Relaxed structures: In4GaP3As2

In In4GaP3As2, a fraction x of the In atoms was replaced by Al. Every composition used one cell of 20 atoms with 8 of these sites, and the atoms and the lattice relaxed.

Al4GaP3As2 (Cm), relaxed in PBEsol (VASP):
{"group": "Cm", "cell": {"a": 6.787, "b": 3.932, "c": 16.157, "beta": 97.96}, "sites": [["Al", "2a", 0.0002, 0, 0.0005], ["Al", "2a", 0.0974, 0.5, 0.7929], ["Al", "2a", 0.1992, 0, 0.5975], ["Al", "2a", 0.3004, 0.5, 0.4021], ["As", "2a", 0.3517, 0, 0.0542], ["As", "2a", 0.4491, 0.5, 0.8472], ["Ga", "2a", 0.4023, 0, 0.2071], ["P", "2a", 0.0487, 0.5, 0.6449], ["P", "2a", 0.1497, 0, 0.4493], ["P", "2a", 0.2514, 0.5, 0.2542]]}
